Relaxed structures: AuAg

Superlattices of AuAg and PtAg were built with (0001) interfaces. Each has n planes of Au and then n of Pt, and n was varied. Indices refer to the conventional cell of the ordered crystal (R-3m). On the cubic axes of the simpler crystal in which Ag and Au aren't told apart, (0001) is of the type {111}. Each stands free: its atoms and lattice relaxed, so the two kinds of layer share one in-plane lattice. The two pure crystals are given unstrained, in the same structure.

AuAg (R-3m), relaxed in vdW-DF3-opt1 (Quantum ESPRESSO):
{"group": "R-3m", "cell": {"a": 2.877, "c": 14.202}, "sites": [["Ag", "3a", 0, 0, 0], ["Au", "3b", 0, 0, 0.5]]}

AuAg (R-3m), relaxed in MS2 (VASP):
{"group": "R-3m", "cell": {"a": 2.867, "c": 14.157}, "sites": [["Ag", "3a", 0, 0, 0], ["Au", "3b", 0, 0, 0.5]]}

AuAg (R-3m), relaxed in vdW-DF-C09 (SIESTA):
{"group": "R-3m", "cell": {"a": 2.874, "c": 14.162}, "sites": [["Ag", "3a", 0, 0, 0], ["Au", "3b", 0, 0, 0.5]]}

PtAuAg2 (R-3m), 1 + 1 superlattice, relaxed in r2SCAN (VASP):
{"group": "R-3m", "cell": {"a": 2.854, "c": 28.379}, "sites": [["Ag", "6c", 0, 0, 0.2513], ["Au", "3b", 0, 0, 0.5], ["Pt", "3a", 0, 0, 0]]}

PtAuAg2 (R-3m), 1 + 1 superlattice, relaxed in PBEsol (VASP):
{"group": "R-3m", "cell": {"a": 2.825, "c": 28.035}, "sites": [["Ag", "6c", 0, 0, 0.2488], ["Au", "3a", 0, 0, 0], ["Pt", "3b", 0, 0, 0.5]]}

PtAuAg2 (R-3m), 1 + 1 superlattice, relaxed in vdW-DF3-opt1 (Quantum ESPRESSO):
{"group": "R-3m", "cell": {"a": 2.837, "c": 28.126}, "sites": [["Ag", "6c", 0, 0, 0.2512], ["Au", "3b", 0, 0, 0.5], ["Pt", "3a", 0, 0, 0]]}

PtAuAg2 (R-3m), 1 + 1 superlattice, relaxed in MS2 (VASP):
{"group": "R-3m", "cell": {"a": 2.823, "c": 28.089}, "sites": [["Ag", "6c", 0, 0, 0.2488], ["Au", "3a", 0, 0, 0], ["Pt", "3b", 0, 0, 0.5]]}

PtAuAg2 (R-3m), 1 + 1 superlattice, relaxed in vdW-DF-C09 (SIESTA):
{"group": "R-3m", "cell": {"a": 2.837, "c": 28.071}, "sites": [["Ag", "6c", 0, 0, 0.2512], ["Au", "3b", 0, 0, 0.5], ["Pt", "3a", 0, 0, 0]]}

PtAuAg2 (R-3m), 2 + 2 superlattice, relaxed in r2SCAN (VASP):
{"group": "R-3m", "cell": {"a": 2.85, "c": 56.956}, "sites": [["Ag", "3a", 0, 0, 0], ["Ag", "3b", 0, 0, 0.5], ["Ag", "6c", 0, 0, 0.2485], ["Au", "6c", 0, 0, 0.3759], ["Pt", "6c", 0, 0, 0.1257]]}

PtAuAg2 (R-3m), 2 + 2 superlattice, relaxed in PBEsol (VASP):
{"group": "R-3m", "cell": {"a": 2.822, "c": 56.229}, "sites": [["Ag", "3a", 0, 0, 0], ["Ag", "3b", 0, 0, 0.5], ["Ag", "6c", 0, 0, 0.2513], ["Au", "6c", 0, 0, 0.1242], ["Pt", "6c", 0, 0, 0.3743]]}

PtAuAg2 (P-3m1), 3 + 3 superlattice, relaxed in PBEsol (VASP):
{"group": "P-3m1", "cell": {"a": 2.818, "c": 28.204}, "sites": [["Ag", "2c", 0, 0, 0.254], ["Ag", "2d", "1/3", "2/3", 0.0845], ["Ag", "2d", "1/3", "2/3", 0.582], ["Au", "1a", 0, 0, 0], ["Au", "2d", "1/3", "2/3", 0.8307], ["Pt", "1b", 0, 0, 0.5], ["Pt", "2d", "1/3", "2/3", 0.3359]]}

PtAuAg2 (R-3m), 4 + 4 superlattice, relaxed in r2SCAN (VASP):
{"group": "R-3m", "cell": {"a": 2.85, "c": 113.912}, "sites": [["Ag", "3a", 0, 0, 0], ["Ag", "3b", 0, 0, 0.5], ["Ag", "6c", 0, 0, 0.1241], ["Ag", "6c", 0, 0, 0.2516], ["Ag", "6c", 0, 0, 0.3742], ["Au", "6c", 0, 0, 0.188], ["Au", "6c", 0, 0, 0.4361], ["Pt", "6c", 0, 0, 0.0613], ["Pt", "6c", 0, 0, 0.3129]]}

PtAuAg2 (R-3m), 4 + 4 superlattice, relaxed in PBEsol (VASP):
{"group": "R-3m", "cell": {"a": 2.822, "c": 112.421}, "sites": [["Ag", "3a", 0, 0, 0], ["Ag", "3b", 0, 0, 0.5], ["Ag", "6c", 0, 0, 0.1242], ["Ag", "6c", 0, 0, 0.2515], ["Ag", "6c", 0, 0, 0.3743], ["Au", "6c", 0, 0, 0.1879], ["Au", "6c", 0, 0, 0.4363], ["Pt", "6c", 0, 0, 0.0614], ["Pt", "6c", 0, 0, 0.3129]]}

PtAg (R-3m), relaxed in r2SCAN (VASP):
{"group": "R-3m", "cell": {"a": 2.792, "c": 14.278}, "sites": [["Ag", "3a", 0, 0, 0], ["Pt", "3b", 0, 0, 0.5]]}

PtAg (R-3m), relaxed in vdW-DF3-opt1 (Quantum ESPRESSO):
{"group": "R-3m", "cell": {"a": 2.782, "c": 14.144}, "sites": [["Ag", "3a", 0, 0, 0], ["Pt", "3b", 0, 0, 0.5]]}

PtAg (R-3m), relaxed in MS2 (VASP):
{"group": "R-3m", "cell": {"a": 2.767, "c": 14.121}, "sites": [["Ag", "3a", 0, 0, 0], ["Pt", "3b", 0, 0, 0.5]]}

PtAg (R-3m), relaxed in vdW-DF-C09 (SIESTA):
{"group": "R-3m", "cell": {"a": 2.783, "c": 14.1}, "sites": [["Ag", "3a", 0, 0, 0], ["Pt", "3b", 0, 0, 0.5]]}
